Relaxed structures: AcOH

In AcOH, one O atom in 8 was replaced by N, S or As. All runs used one cell of 24 atoms, in which the atoms and the lattice relaxed.

AcOH (F-43m), relaxed in r2SCAN (VASP):
{"group": "F-43m", "cell": {"a": 5.901}, "sites": [["Ac", "4a", 0, 0, 0], ["H", "4c", 0.25, 0.25, 0.25], ["O", "4d", 0.25, 0.25, 0.75]]}

AcOH (F-43m), relaxed in MS0 (VASP):
{"group": "F-43m", "cell": {"a": 5.866}, "sites": [["Ac", "4a", 0, 0, 0], ["H", "4c", 0.25, 0.25, 0.25], ["O", "4d", 0.25, 0.25, 0.75]]}

N substituting for O in AcOH (F-43m), 1 in 8, spin-polarized, relaxed in r2SCAN (VASP):
{"group": "F-43m", "cell": {"a": 11.817}, "sites": [["Ac", "16e", 0.1241, 0.1241, 0.6241], ["Ac", "16e", 0.1251, 0.1251, 0.1251], ["H", "4a", 0, 0, 0], ["H", "4b", 0, 0, 0.5], ["H", "24g", 0.0008, 0.25, 0.25], ["N", "4d", 0.25, 0.25, 0.75], ["O", "4c", 0.25, 0.25, 0.25], ["O", "24f", 0, 0, 0.2508]]}

N substituting for O in AcOH (F-43m), 1 in 8, spin-polarized, relaxed in PBEsol (VASP):
{"group": "F-43m", "cell": {"a": 11.701}, "sites": [["Ac", "16e", 0.1244, 0.1244, 0.6244], ["Ac", "16e", 0.125, 0.125, 0.125], ["H", "4a", 0, 0, 0], ["H", "4b", 0, 0, 0.5], ["H", "24g", 0.0006, 0.25, 0.25], ["N", "4d", 0.25, 0.25, 0.75], ["O", "4c", 0.25, 0.25, 0.25], ["O", "24f", 0, 0, 0.2507]]}

N substituting for O in AcOH (F-43m), 1 in 8, spin-polarized, relaxed in MS0 (VASP):
{"group": "F-43m", "cell": {"a": 11.746}, "sites": [["Ac", "16e", 0.1241, 0.1241, 0.6241], ["Ac", "16e", 0.1251, 0.1251, 0.1251], ["H", "4a", 0, 0, 0], ["H", "4b", 0, 0, 0.5], ["H", "24g", 0.0009, 0.25, 0.25], ["N", "4d", 0.25, 0.25, 0.75], ["O", "4c", 0.25, 0.25, 0.25], ["O", "24f", 0, 0, 0.2508]]}

N substituting for O in AcOH (F-43m), 1 in 8, spin-polarized, relaxed in HSE06 (VASP):
{"group": "F-43m", "cell": {"a": 11.796}, "sites": [["Ac", "16e", 0.1234, 0.1234, 0.6234], ["Ac", "16e", 0.125, 0.125, 0.125], ["H", "4a", 0, 0, 0], ["H", "4b", 0, 0, 0.5], ["H", "24g", 0.0002, 0.25, 0.25], ["N", "4d", 0.25, 0.25, 0.75], ["O", "4c", 0.25, 0.25, 0.25], ["O", "24f", 0, 0, 0.2506]]}

S substituting for O in AcOH (F-43m), 1 in 8, relaxed in r2SCAN (VASP):
{"group": "F-43m", "cell": {"a": 12.01}, "sites": [["Ac", "16e", 0.117, 0.117, 0.617], ["Ac", "16e", 0.1256, 0.1256, 0.1256], ["H", "4a", 0, 0, 0], ["H", "4b", 0, 0, 0.5], ["H", "24g", 0.0045, 0.25, 0.25], ["O", "4c", 0.25, 0.25, 0.25], ["O", "24f", 0, 0, 0.2533], ["S", "4d", 0.25, 0.25, 0.75]]}

S substituting for O in AcOH (F-43m), 1 in 8, relaxed in PBEsol (VASP):
{"group": "F-43m", "cell": {"a": 11.887}, "sites": [["Ac", "16e", 0.1171, 0.1171, 0.6171], ["Ac", "16e", 0.1254, 0.1254, 0.1254], ["H", "4a", 0, 0, 0], ["H", "4b", 0, 0, 0.5], ["H", "24g", 0.0029, 0.25, 0.25], ["O", "4c", 0.25, 0.25, 0.25], ["O", "24f", 0, 0, 0.2526], ["S", "4d", 0.25, 0.25, 0.75]]}

S substituting for O in AcOH (F-43m), 1 in 8, relaxed in MS0 (VASP):
{"group": "F-43m", "cell": {"a": 11.944}, "sites": [["Ac", "16e", 0.1168, 0.1168, 0.6168], ["Ac", "16e", 0.1257, 0.1257, 0.1257], ["H", "4a", 0, 0, 0], ["H", "4b", 0, 0, 0.5], ["H", "24g", 0.0052, 0.25, 0.25], ["O", "4c", 0.25, 0.25, 0.25], ["O", "24f", 0, 0, 0.2537], ["S", "4d", 0.25, 0.25, 0.75]]}

S substituting for O in AcOH (F-43m), 1 in 8, relaxed in HSE06 (VASP):
{"group": "F-43m", "cell": {"a": 11.969}, "sites": [["Ac", "16e", 0.117, 0.117, 0.617], ["Ac", "16e", 0.1256, 0.1256, 0.1256], ["H", "4a", 0, 0, 0], ["H", "4b", 0, 0, 0.5], ["H", "24g", 0.0043, 0.25, 0.25], ["O", "4c", 0.25, 0.25, 0.25], ["O", "24f", 0, 0, 0.2535], ["S", "4d", 0.25, 0.25, 0.75]]}

As substituting for O in AcOH (F-43m), 1 in 8, spin-polarized, relaxed in r2SCAN (VASP):
{"group": "F-43m", "cell": {"a": 12.06}, "sites": [["Ac", "16e", 0.1148, 0.1148, 0.6148], ["Ac", "16e", 0.1257, 0.1257, 0.1257], ["As", "4d", 0.25, 0.25, 0.75], ["H", "4a", 0, 0, 0], ["H", "4b", 0, 0, 0.5], ["H", "24g", 0.0059, 0.25, 0.25], ["O", "4c", 0.25, 0.25, 0.25], ["O", "24f", 0, 0, 0.2547]]}

As substituting for O in AcOH (F-43m), 1 in 8, spin-polarized, relaxed in PBEsol (VASP):
{"group": "F-43m", "cell": {"a": 11.93}, "sites": [["Ac", "16e", 0.1149, 0.1149, 0.6149], ["Ac", "16e", 0.1254, 0.1254, 0.1254], ["As", "4d", 0.25, 0.25, 0.75], ["H", "4a", 0, 0, 0], ["H", "4b", 0, 0, 0.5], ["H", "24g", 0.0034, 0.25, 0.25], ["O", "4c", 0.25, 0.25, 0.25], ["O", "24f", 0, 0, 0.2537]]}

As substituting for O in AcOH (F-43m), 1 in 8, spin-polarized, relaxed in MS0 (VASP):
{"group": "F-43m", "cell": {"a": 11.986}, "sites": [["Ac", "16e", 0.1148, 0.1148, 0.6148], ["Ac", "16e", 0.1258, 0.1258, 0.1258], ["As", "4d", 0.25, 0.25, 0.75], ["H", "4a", 0, 0, 0], ["H", "4b", 0, 0, 0.5], ["H", "24g", 0.0061, 0.25, 0.25], ["O", "4c", 0.25, 0.25, 0.25], ["O", "24f", 0, 0, 0.2551]]}

As substituting for O in AcOH (F-43m), 1 in 8, spin-polarized, relaxed in HSE06 (VASP):
{"group": "F-43m", "cell": {"a": 12.029}, "sites": [["Ac", "16e", 0.1147, 0.1147, 0.6147], ["Ac", "16e", 0.1258, 0.1258, 0.1258], ["As", "4d", 0.25, 0.25, 0.75], ["H", "4a", 0, 0, 0], ["H", "4b", 0, 0, 0.5], ["H", "24g", 0.0052, 0.25, 0.25], ["O", "4c", 0.25, 0.25, 0.25], ["O", "24f", 0, 0, 0.255]]}
